Computed properties of Zr2Ru (P-3m1)

Zr2Ru was modelled from Ta2Ru (P-3m1) by replacing Ta by Zr.

Method
Structure relaxed by r2SCAN in our DFT code. Relaxed separately: the hybrid HSE06 (our DFT code), PBEsol (our DFT code) and the machine-learned potential PET-MAD-S 1.6.

Computing times, on virtual CPUs of a shared AMD EPYC server
Method | k-points | One run
r2SCAN (our DFT code) | 10×10×7 | 42 s on 1 CPU
r2SCAN (GPAW) | 10×10×7 | not given
PBEsol (our DFT code) | 10×10×7 | 26 s on 1 CPU
TPSS (VASP) | 10×10×7 | not given
r2SCAN-L (VASP) | 10×10×7 | not given
HSE06 (our DFT code) | 8×8×6 | 38 s on 6 CPUs
HSE12 (our DFT code) | 8×8×6 | 60 s on 6 CPUs
PET-MAD-S 1.6 | n/a | under 1 s on 1 CPU
PBEsol+DMFT (w2dynamics) | 10×10×8 | not given
One run is the wall time to compute the 6-atom cell from scratch, at fixed geometry with those k-points, plus any analysis of its bands, orbitals and charges, which differs between methods. DMFT's k-points and times are for primitive cells, which can have fewer atoms, and one run covers its bands and all the iterations of its loop.

HSE06 tends to make a metal's bands too wide and its moments too large, so a GGA is often nearer to measurement. The density of states is a broadened average over interpolated bands, and can be 20% or more from the value at the Fermi level itself.

Structure
The crystal is trigonal (P-3m1). Its primitive cell in fractional coordinates:
a, b, c = 4.785, 4.785, 5.682 Å; α, β, γ = 90°, 90°, 120°
Ru 0.3333 0.6667 0.6779
Ru 0.6667 0.3333 0.3221
Zr 0 0 0
Zr 0 0 0.5
Zr 0.3333 0.6667 0.1874
Zr 0.6667 0.3333 0.8126

Properties
Property | Method and value
Formation energy (eV/atom) | r2SCAN gives −0.321, HSE06 gives −0.355, PBEsol gives −0.304, PET-MAD-S 1.6 gives −0.347
Volume per atom (Å³) | r2SCAN gives 18.78, HSE06 gives 18.60, PBEsol gives 18.20, PET-MAD-S 1.6 gives 18.87
Bulk modulus (GPa) | HSE06 gives 150, PBEsol gives 152, PET-MAD-S 1.6 gives 126
Density of states at E_F (states/eV per atom) | r2SCAN gives 1.14, HSE06 gives 1.00, PBEsol gives 1.16
Shear modulus (GPa) | PBEsol gives 34, PET-MAD-S 1.6 gives 46
Debye temperature from elasticity (K) | PBEsol gives 253, PET-MAD-S 1.6 gives 296
Highest phonon at Γ (cm⁻¹) | r2SCAN gives 212, HSE06 gives 220, PBEsol gives 214, PET-MAD-S 1.6 gives 216

It has no band gap in r2SCAN, and the states at the Fermi level are mainly Zr d. It has none in HSE06 or HSE12 either. Dynamical mean-field theory (PBEsol+DMFT in w2dynamics; U = 4.7 eV and J = 0.62 eV on Ru d) describes the paramagnet at 600 K. Such results depend on U and J. The paramagnet is a Fermi liquid. It has a mass enhancement of 1.0 and no large unscreened d moment.

Stability
At 0 K, r2SCAN finds no imaginary vibration at the zone centre.